Relaxed structures from a DFT study of InGaZnO4 (R3m) with Ge on 6.25% of the In sites (7.7×10²⁰ cm⁻³); crystal with Ga and Zn in separate layers, periodic array of neutral dopants, at the undoped r2SCAN lattice

They can include metastable forms, forms that only their symmetry keeps from distorting, and reference structures, such as a clean host or a free molecule. Many lattices were held, and may come from another functional.

A doped cell (16 Ga, 1 Ge, 15 In, 64 O and 16 Zn atoms), relaxed in r2SCAN on the undoped crystal's lattice:
112
Lattice="-6.6213 3.8228 8.5883 6.6213 3.8228 8.5883 0 7.6456 -8.5883" pbc="T T T"
O -0.02 7.628 -6.033
O -0.007 3.837 -4.105
O 1.639 6.689 -4.105
O -0.025 9.543 -4.091
O 3.311 9.553 -4.104
In -0.034 7.641 -3.057
O -0.034 5.754 -1.997
O -1.856 8.485 -2.035
O 1.625 8.59 -1.991
Zn 1.649 2.863 -0.001
Zn -0.007 5.738 -0.011
Zn 3.311 5.741 -0.001
Zn -3.311 5.764 -0.029
Zn -4.94 8.586 -0.029
Zn -1.682 8.586 -0.029
Zn 1.651 8.599 -0.028
Zn -3.311 11.46 -0.011
O -1.671 4.781 0.542
O -0.01 7.657 0.542
O -4.971 10.498 0.542
O -1.65 10.498 0.542
O 1.638 10.503 0.529
O 4.984 10.503 0.529
O -0.015 1.903 0.567
O 1.65 4.782 0.554
O -3.311 7.646 0.578
O 3.311 7.663 0.567
O 3.311 11.468 2.372
Ga -0.013 1.904 2.532
O 1.644 2.861 2.519
Ga -1.664 4.78 2.524
Ga 1.651 4.781 2.529
O -3.311 5.737 2.517
O -0.009 5.739 2.506
O 3.311 5.747 2.519
Ga -3.311 7.646 2.544
Ga -0.005 7.653 2.524
Ga 3.311 7.661 2.532
O -4.964 8.6 2.517
O -1.657 8.6 2.517
Ga -4.97 10.504 2.524
Ga -1.652 10.504 2.524
Ga 1.676 10.525 2.499
Ga 4.945 10.525 2.499
O -3.311 11.458 2.506
O -1.681 2.859 2.555
O 1.65 8.627 2.555
O 4.971 8.627 2.555
O 0.02 11.451 2.555
O -4.957 4.765 4.483
O -1.664 4.765 4.483
O 1.652 4.78 4.484
O 4.969 4.78 4.484
O -3.311 7.646 4.495
O 0.007 7.66 4.483
O 3.311 7.674 4.498
O -1.639 10.512 4.483
O 1.856 10.629 4.512
O 4.765 10.629 4.512
O 3.311 13.148 4.512
O 0.025 13.366 4.498
In -1.677 2.84 5.531
In -0.002 5.735 5.549
In 1.668 8.633 5.531
In 4.953 8.633 5.531
In -3.311 11.466 5.549
In 0.034 11.464 5.531
In 1.652 2.865 5.554
In -3.311 5.732 5.559
In 3.311 5.738 5.554
In -4.968 8.603 5.559
In -1.653 8.603 5.559
Ge 3.311 11.468 5.55
O -3.311 3.784 6.592
O -0.025 3.802 6.597
O 3.311 3.823 6.607
O -4.971 6.687 6.617
O -1.65 6.687 6.617
O 1.661 6.722 6.597
O 4.96 6.722 6.597
O -3.311 9.563 6.617
O 0.034 9.577 6.592
O 3.311 9.789 6.554
O 1.856 12.308 6.554
O -1.625 12.413 6.597
Zn -0.004 3.82 8.561
Zn 3.311 3.823 8.578
Zn -1.649 6.686 8.588
Zn 1.656 6.695 8.561
Zn 4.965 6.695 8.561
Zn 0.007 9.561 8.577
Zn -1.651 12.422 8.561
O -3.311 5.728 9.142
O 3.311 5.755 9.118
O -1.65 8.605 9.142
O 1.671 8.604 9.13
O 0.01 11.48 9.13
O 0.015 5.726 9.155
Ga -3.311 5.73 11.117
Ga 0.013 5.726 11.12
Ga 3.311 5.71 11.087
O -1.644 6.684 11.107
O 1.681 6.682 11.144
Ga -1.651 8.604 11.117
Ga 1.664 8.602 11.113
O 0.009 9.562 11.094
Ga 0.006 11.476 11.113
In -1.652 6.688 14.142
In 1.677 6.663 14.119
In 0.002 9.558 14.137
O 0.025 7.625 15.185
Zn 0.004 7.643 17.149
